V2GaC (R3m)

This crystal was built from Ta2GaC (R3m) by replacing Ta by V.

How was it computed?
Structure relaxed by r2SCAN in our DFT code. Relaxed separately: the hybrid HSE06 (our DFT code).

Computing times, on virtual CPUs of a shared AMD EPYC server
Method | k-points | One run
r2SCAN (our DFT code) | 15×15×15 | 93 s on 1 CPU
r2SCAN+SOC (our DFT code) | 15×15×15 | 2.8 min on 1 CPU
HSE06 (our DFT code) | 12×12×12 | 37 s on 8 CPUs
One run is the wall time to compute the 4-atom cell from scratch, at fixed geometry with those k-points, plus any analysis of its bands, orbitals and charges, which differs between methods.

The formation energy's elemental references include diamond-cubic C. The plasma energy is the unscreened one, from the bands' slopes on the Fermi surface, which was sampled on a fine grid of its own, and not on the k-mesh. It is not the plasmon's energy, which is shifted by transitions between bands. Among metals that have been measured, Drude fits to optical data mostly come within 10% of such values for simple and noble metals. They are up to about 40% lower for transition metals and their compounds, and lower still for strongly correlated ones. The mean over directions is a root mean square, and can be far from the value in any one direction: here the values in the basal plane and along c differ by a factor of up to 2.2. The resistivity is only the part that phonons cause in a perfect, ordered crystal, by the Boltzmann equation with harmonic phonons and no thermal expansion. In tests, half of 74 compounds measured 1.1 to 2 times r2SCAN's value, or 1.2 to 2.1 times PBEsol's, in part from their defects. A quarter measured more, carbides often several times as much, and a few about a third less than was computed. The mean over directions is the inverse of the mean conductivity, and is near a polycrystal's value. HSE06 tends to make a metal's bands too wide and its moments too large, so a GGA is often nearer to measurement.

Where are the atoms?
The crystal is trigonal (R3m). Its primitive cell in extended XYZ format, in Å:
4
Lattice="-1.4494 2.5104 0 1.4494 2.5104 0 -1.4494 -0.8368 -6.4608" pbc="T T T"
C -1.449 0.837 -5.308
Ga 0 3.347 -2.057
V 0 1.674 -6.414
V -1.449 2.51 -4.19

What does the calculation predict?
Formation energy (eV/atom): r2SCAN gives −0.602, HSE06 gives −0.628
Volume per atom (Å³): r2SCAN gives 11.75, HSE06 gives 11.53
Resistivity from phonons at 300 K (mean over directions), in μΩ cm: r2SCAN gives 19.5
Drude plasma energy (mean over directions), in eV: r2SCAN gives 4.05

It has no band gap in r2SCAN, and the states at the Fermi level are mainly V d. It has none in HSE06 either. VdW-DF2 in the program VASP disagrees on the formation energy, giving −0.407 eV/atom.

What is known of its stability?
At 0 K, r2SCAN finds no imaginary vibration in a supercell of 500 atoms.